Relaxed structures: HgZn3S2Te2

The amount of Br in HgZn3S2Te2 was varied, by putting it in place of one Te atom (next to 1 Hg and 3 Zn) in cells of 32 and 16 atoms. In each cell the atoms and the lattice relaxed.

HgZn3S2Te2 (Cm), relaxed in LAK (VASP):
{"group": "Cm", "cell": {"a": 14.117, "b": 4.209, "c": 7.327, "beta": 99.83}, "sites": [["Hg", "2a", 0.3643, 0.5, 0.6188], ["S", "2a", 0.1748, 0.5, 0.5573], ["S", "2a", 0.1899, 0, 0.0629], ["Te", "2a", 0.4401, 0.5, 0.2957], ["Te", "2a", 0.4483, 0, 0.8376], ["Zn", "2a", 0.1337, 0, 0.3752], ["Zn", "2a", 0.1406, 0.5, 0.8801], ["Zn", "2a", 0.3582, 0, 0.1226]]}

HgZn3S2Te2 (Cm), relaxed in WC (SIESTA):
{"group": "Cm", "cell": {"a": 13.907, "b": 4.127, "c": 7.187, "beta": 99.72}, "sites": [["Hg", "2a", 0.3575, 0.5, 0.6166], ["S", "2a", 0.1736, 0.5, 0.5577], ["S", "2a", 0.1897, 0, 0.0639], ["Te", "2a", 0.4423, 0.5, 0.2987], ["Te", "2a", 0.4485, 0, 0.8322], ["Zn", "2a", 0.1371, 0, 0.375], ["Zn", "2a", 0.1422, 0.5, 0.8849], ["Zn", "2a", 0.3592, 0, 0.121]]}

Br substituting for Te (next to 1 Hg and 3 Zn) in HgZn3S2Te2 (Cm), 12.5% Br, relaxed in PBEsol (VASP):
32
Lattice="-6.9271 -6.1566 -0.0091 -5.6869 2.0629 -7.0295 1.2477 -8.2066 -7.004" pbc="T T T"
Zn -6.511 -8.163 -13.257
Te -5.623 -6.132 -11.928
Zn -9.751 -8.21 -11.407
Zn -3.008 -6.149 -11.435
S -9.662 -10.24 -10.164
S -9.679 -6.175 -10.161
S -2.754 -8.184 -10.124
Hg -7.152 -10.235 -9.804
Hg -7.197 -6.297 -9.688
Te -6.159 -4.152 -8.284
Te -6.192 -12.205 -8.113
Te -6.175 -8.279 -8.104
Zn -3.546 -8.18 -7.828
Zn -10.461 -6.187 -7.842
Zn -3.55 -4.081 -7.85
S -3.122 -10.255 -6.589
S -3.127 -6.115 -6.558
S -10.045 -4.117 -6.611
S -3.125 -2.076 -6.549
Zn -7.751 -4.14 -6.249
Zn -7.795 -8.21 -6.129
Zn -0.872 -6.148 -6.12
Te -6.856 -2.043 -5.025
Br -6.897 -10.258 -4.865
Te -6.878 -6.161 -4.896
Zn -4.271 -6.179 -4.406
Zn -4.285 -2.032 -4.387
S -4.024 -4.108 -3.144
Hg -8.462 -6.004 -2.659
Hg -1.651 -4.084 -2.439
Te -0.458 -1.976 -1.242
Zn -4.82 -4.137 -0.822

Br substituting for Te (next to 1 Hg and 3 Zn) in HgZn3S2Te2 (Cm), 12.5% Br, relaxed in WC (SIESTA):
32
Lattice="-6.9701 -6.1998 -0.0144 -5.7176 2.0663 -7.0625 1.2491 -8.2631 -7.0452" pbc="T T T"
Zn -6.545 -8.222 -13.36
Te -5.661 -6.197 -11.969
Zn -9.828 -8.281 -11.49
Zn -3.002 -6.196 -11.499
S -9.734 -10.324 -10.223
S -2.784 -8.243 -10.182
S -9.763 -6.237 -10.22
Hg -7.223 -10.274 -9.896
Hg -7.295 -6.422 -9.745
Te -6.193 -4.234 -8.379
Te -6.228 -12.235 -8.155
Te -6.206 -8.359 -8.131
Zn -3.533 -8.234 -7.86
Zn -10.514 -6.244 -7.872
Zn -3.557 -4.116 -7.88
S -10.107 -4.16 -6.655
S -3.144 -10.333 -6.645
S -3.151 -6.16 -6.591
S -3.153 -2.102 -6.577
Zn -7.793 -4.192 -6.321
Zn -7.853 -8.285 -6.136
Zn -0.882 -6.186 -6.129
Te -6.888 -2.073 -5.071
Br -6.952 -10.336 -4.854
Te -6.933 -6.205 -4.898
Zn -4.282 -6.225 -4.432
Zn -4.286 -2.051 -4.402
S -4.041 -4.143 -3.167
Hg -8.547 -5.962 -2.653
Hg -1.663 -4.117 -2.43
Te -0.462 -1.958 -1.297
Zn -4.816 -4.171 -0.833

Br substituting for Te (next to 1 Hg and 3 Zn) in HgZn3S2Te2 (Cm), 25% Br, relaxed in PBEsol (VASP) (doubtful):
16
Lattice="-6.9714 2.0499 -0.0785 -0.0067 8.1762 -0.0255 1.1973 -4.0673 -6.9748" pbc="T T T"
S -3.153 -1.982 -6.582
S -3.152 2.046 -6.59
Zn -0.87 -1.972 -6.213
Zn -0.869 2.021 -6.196
Te 0.052 4.127 -5.014
Br -0.055 0.015 -4.805
Zn -4.336 6.174 -4.476
Zn -4.22 2.055 -4.437
S -4.053 0.036 -3.204
S -4.133 4.107 -3.21
Hg -1.656 4.094 -2.896
Hg -1.711 -0.051 -2.222
Te -0.472 2.189 -1.243
Te -0.428 5.952 -1.199
Zn -4.839 4.087 -0.865
Zn -4.78 8.201 -0.874
